SrScF5 (Immm)

The starting structure is a calculated one from the Alexandria database (agm005729230).

Structure relaxed by HSE06 in the program VASP. Also run on that structure: TPSS (VASP). Relaxed separately: r2SCAN (VASP) and the machine-learned potential PET-MAD-S 1.6.

Computing times, on virtual CPUs of a shared AMD EPYC server
Method | k-points | One run
HSE06 (VASP) | 3×3×3 | 8 min on 8 CPUs
r2SCAN (VASP) | 7×7×7 | 4.2 min on 8 CPUs
TPSS (VASP) | 7×7×7 | 17 min on 2 CPUs
HSE06+BSE (VASP) | 5×5×5 | 14 min on 16 CPUs
PET-MAD-S 1.6 | n/a | under 1 s on 1 CPU
One run is the wall time to compute the 7-atom cell from scratch, at fixed geometry with those k-points, plus any analysis of its bands, orbitals and charges, which differs between methods. Semilocal runs correct the energies, forces and stresses of HSE06 (VASP) for a coarse k-mesh, and a single run's time leaves them out. The time of a method with +BSE in its name includes its semilocal bands and screening, but not the run whose gap it borrows.

A machine-learned potential finds that this structure, once disturbed, distorts and gains at least 9 meV per atom. The HSE06 k-mesh is coarse, which can put its gap about 0.1 eV off.

The crystal is orthorhombic (Immm). Its primitive cell in extended XYZ format, in Å:
7
Lattice="-2.0398 3.4928 4.3488 2.0398 -3.4928 4.3488 2.0398 3.4928 -4.3488" pbc="T T T"
F 0 3.493 0
F 0 2.043 4.349
F 2.04 1.45 0
F 0 0 2.365
F 0 0 6.333
Sc 0 0 4.349
Sr 0 0 0

Sr has 6 F at 2.36 to 2.50 Å; Sc has 6 F at 1.98 to 2.04 Å.

Band gap (eV): HSE06 gives 8.96, r2SCAN gives 7.22, TPSS gives 6.75
Formation energy (eV/atom): HSE06 gives −4.132, r2SCAN gives −4.222, PET-MAD-S 1.6 gives −4.241
Volume per atom (Å³): HSE06 gives 17.71, r2SCAN gives 17.55, PET-MAD-S 1.6 gives 17.39
Bulk modulus (GPa): PET-MAD-S 1.6 gives 70

In HSE06 the gap is direct; the valence edge is mainly F p. GLLB-SC in the program GPAW has no result, as it didn't converge within the allowed steps. Excitons were added by the Bethe-Salpeter equation (HSE06+BSE, in VASP), on PBEsol bands moved rigidly to the gap of HSE06. In tests, such excitons' binding energies lay up to 35% above those of published calculations. The ions are held still. In a polar crystal their screening weakens the real binding, at times severalfold if it is well under 1 eV. The equation's k-mesh and limited bands can put its refractive index 5% off, or 10% near the absorption edge. HSE06's gap is often 1 to 3 eV too narrow in a wide-gap crystal, and about 1 eV in a thin film, which puts the excitons too low by as much, and an index up to 15% too high. In HSE06+BSE, the lowest direct exciton's binding energy is 3.06 eV, the lowest bright exciton's energy is 6.71 eV and the mean refractive index at 589 nm is 1.49. The binding energy counts from the smallest direct gap, and that exciton is dark or weak.

At 0 K, PET-MAD-S 1.6 finds it unstable, with imaginary vibration in a supercell of 56 atoms (down to 86i cm⁻¹).